Relaxed structures: SrCaSi

Films of SrCaSi with (010) faces were cut to different thicknesses. Each has the bulk's composition, and bare surfaces. The in-plane lattice was held at the bulk's, and all atoms relaxed.

The (010) surface of SrCaSi (Pnma), 4.9 Å film, relaxed in PBEsol (GPAW):
12
Lattice="9.0226 0 0 0 7.9854 0 0 0 15.4454" pbc="T T F"
Sr 7.959 3.356 6.224
Sr 5.575 7.349 6.224
Ca 3.339 3.338 6.543
Ca 1.172 7.331 6.543
Si 5.646 2.033 7.668
Si 7.888 6.026 7.668
Si 1.135 1.959 7.777
Si 3.376 5.952 7.777
Ca 7.851 0.655 8.902
Ca 5.683 4.647 8.902
Sr 3.448 0.636 9.222
Sr 1.063 4.629 9.222

The (010) surface of SrCaSi (Pnma), 7.3 Å film, relaxed in PBEsol (GPAW):
18
Lattice="9.0226 0 0 0 7.9854 0 0 0 17.8908" pbc="T T F"
Ca 3.298 3.035 5.999
Ca 1.213 7.028 5.999
Si 0.779 1.837 6.57
Si 3.732 5.83 6.57
Sr 7.388 3.747 6.767
Sr 6.146 7.74 6.767
Sr 2.954 0.24 8.945
Ca 8.485 0.959 8.945
Si 5.543 2.021 8.945
Sr 1.557 4.233 8.945
Ca 5.049 4.951 8.945
Si 7.991 6.013 8.945
Sr 7.388 3.747 11.124
Sr 6.146 7.74 11.124
Si 0.779 1.837 11.321
Si 3.732 5.83 11.321
Ca 3.298 3.035 11.892
Ca 1.213 7.028 11.892

The (010) surface of SrCaSi (Pnma), 9.8 Å film, relaxed in PBEsol (GPAW):
24
Lattice="9.0226 0 0 0 7.9854 0 0 0 20.3362" pbc="T T F"
Ca 3.455 3.054 6.23
Ca 1.057 7.047 6.23
Si 0.827 1.93 6.739
Sr 7.402 3.822 6.697
Si 3.684 5.922 6.739
Sr 6.132 7.815 6.697
Si 5.405 2.185 8.718
Si 8.128 6.178 8.718
Sr 2.912 0.232 8.882
Sr 1.6 4.225 8.882
Ca 8.33 1.189 9.042
Ca 5.204 5.182 9.042
Ca 3.818 2.803 11.295
Ca 0.693 6.796 11.295
Sr 7.423 3.76 11.454
Sr 6.111 7.753 11.454
Si 0.894 1.807 11.618
Si 3.617 5.8 11.618
Sr 2.891 0.17 13.64
Si 5.338 2.063 13.597
Sr 1.62 4.163 13.64
Si 8.196 6.056 13.597
Ca 7.966 0.938 14.106
Ca 5.568 4.931 14.106
